Crystal record: VCrIr2 (P4/mmm)

This crystal was built from VPt (P4/mmm) by replacing 50% of the V by Cr in an ordered pattern, then replacing Pt by Ir.

Method
Structure relaxed by r2SCAN in our DFT code. Also run on that structure: PBEsol+SOC (VASP). Relaxed separately: the hybrid HSEsol (our DFT code) and PBEsol (our DFT code).

Computing times, on virtual CPUs of a shared AMD EPYC server
Method | k-points | One run
r2SCAN (our DFT code) | 10×10×10 | 33 s on 1 CPU
r2SCAN (VASP) | 10×10×10 | not given
PBEsol (our DFT code) | 10×10×10 | 26 s on 1 CPU
PBEsol+SOC (VASP) | 10×10×10 | not given
r2SCAN-L (VASP) | 10×10×10 | not given
r2SCAN (our DFT code, second run) | 10×10×10 | 17 s on 1 CPU
HSEsol (our DFT code) | 8×8×8 | 43 s on 2 CPUs
PBEsol+DMFT (w2dynamics) | 16×16×16 | not given
One run is the wall time to compute the 4-atom cell from scratch, at fixed geometry with those k-points, plus any analysis of its bands, orbitals and charges, which differs between methods. DMFT's k-points and times are for primitive cells, which can have fewer atoms, and one run covers its bands and all the iterations of its loop.

The properties listed below are for a state with no moment on Cr. HSEsol tends to make a metal's bands too wide and its moments too large, so a GGA is often nearer to measurement. HSEsol is HSE06's screened hybrid on PBEsol in place of PBE. The density of states is a broadened average over interpolated bands, and can be 20% or more from the value at the Fermi level itself.

Properties
Property | r2SCAN | HSEsol | PBEsol | PBEsol+SOC
Formation energy (eV/atom) | −0.309 | n/a | −0.345 | n/a
Volume per atom (Å³) | 13.25 | 12.81 | 13.07 | n/a
Bulk modulus (GPa) | 314 | 347 | 319 | n/a
Density of states at E_F (states/eV per atom) | 0.96 | 0.60 | 1.05 | 1.09
Shear modulus (GPa) | 163 | 184 | 168 | n/a
Debye temperature from elasticity (K) | 458 | 484 | 464 | n/a

It has no band gap in r2SCAN, and the states at the Fermi level are mainly Cr d and Ir d. It has none in HSEsol either. The machine-learned potential SevenNet-0 disagrees on the shear modulus, giving 57 GPa. The hybrid HSE06 in our DFT code has no result, as its electronic state failed the program's own checks. Dynamical mean-field theory (PBEsol+DMFT in w2dynamics; U = 4.5 eV and J = 0.7 eV on Cr d; U = 4.9 eV and J = 0.64 eV on V d) describes the paramagnet at 600 K. Such results depend on U and J. The paramagnet is a Fermi liquid. It has a mass enhancement of 1.5 and unscreened d moments of up to 1.0 μB.

Stability
At 0 K, PBEsol finds no imaginary vibration at the zone centre, though the machine-learned potential SevenNet-0 finds it unstable, with imaginary vibration at the zone centre (down to 98i cm⁻¹).

Structure
The crystal is tetragonal (P4/mmm). Its primitive cell in POSCAR format:
VCrIr2
1.0
2.6881 -2.6881 0
2.6881 2.6881 0
0 0 3.6671
Cr V Ir
1 1 2
Direct
0 0 0
0.5 0.5 0
0 0.5 0.5
0.5 0 0.5